Orthorhombic Ca2SnS3 from first principles

This crystal was built from Sr2SnS3 (C2/c) by replacing Sr by Ca.

Structure relaxed by r2SCAN in our DFT code. Also run on that structure: the hybrid HSE06 (our DFT code). Relaxed separately: PBEsol (our DFT code) and the machine-learned potential PET-OMAD-S.

Computing times, on virtual CPUs of a shared AMD EPYC server
Method | k-points | One run
r2SCAN (our DFT code) | 5×5×3 | 75 s on 1 CPU
PBEsol (our DFT code) | 5×5×3 | 63 s on 1 CPU
MS2 (GPAW) | 5×5×3 | not given
DD-r2SCANH (our DFT code) | 3×3×2 | 58 s on 2 CPUs
HSE06 (our DFT code) | 3×3×2 | 79 s on 1 CPU
PET-OMAD-S | n/a | under 1 s on 1 CPU
One run is the wall time to compute the 12-atom cell from scratch, at fixed geometry with those k-points, plus any analysis of its bands, orbitals and charges, which differs between methods. One run of DD-r2SCANH (our DFT code) leaves out the run for its permittivity. Semilocal runs correct the energies, forces and stresses of HSE06 (our DFT code) for a coarse k-mesh, and a single run's time leaves them out.

The formation energy's elemental references include the S8 molecule. The HSE06 k-mesh is coarse, which can put its gap about 0.05 eV off. A review of the runs doubts the mean electronic permittivity, band gap, harmonic-mean electron mass and harmonic-mean hole mass from r2SCAN (our DFT code), MS2 (GPAW), DD-r2SCANH (our DFT code) and HSE06 (our DFT code), as the cell's symmetry or starting geometry may have kept it from a lower structure.

The crystal is orthorhombic, Immm (No. 71), with a = 4.058 Å, b = 5.738 Å, c = 12.264 Å. Its sites are S 2b (1/2, 0, 0), 4j (0, 1/2, 0.1722); Ca 4i (0, 0, 0.1655); Sn 2c (0, 0, 1/2). Ca has 6 S at 2.84 to 2.87 Å; Sn has 6 S at 2.87 to 2.93 Å.

At 0 K, r2SCAN finds it unstable, with imaginary vibration at the zone centre (down to 82i cm⁻¹), though PBEsol finds no imaginary vibration at the zone centre.

Property | Method and value
Band gap (eV) | r2SCAN gives 1.64, HSE06 gives 1.91, PBEsol gives 1.35
Formation energy (eV/atom) | r2SCAN gives −1.772, PBEsol gives −1.621, PET-OMAD-S gives −1.617
Volume per atom (Å³) | r2SCAN gives 23.80, PBEsol gives 23.03, PET-OMAD-S gives 23.01
Mean static permittivity | PBEsol gives 56.1
Bulk modulus (GPa) | PBEsol gives 61, PET-OMAD-S gives 59
Harmonic-mean electron mass (m_e) | r2SCAN gives 0.214, HSE06 gives 0.210
Harmonic-mean hole mass (m_e) | r2SCAN gives 0.29, HSE06 gives 0.29, PBEsol gives 0.28
Mean electronic permittivity | r2SCAN gives 7.94, PBEsol gives 9.13
Shear modulus (GPa) | PBEsol gives 35, PET-OMAD-S gives 34

In r2SCAN the valence edge is mainly S p and Sn s.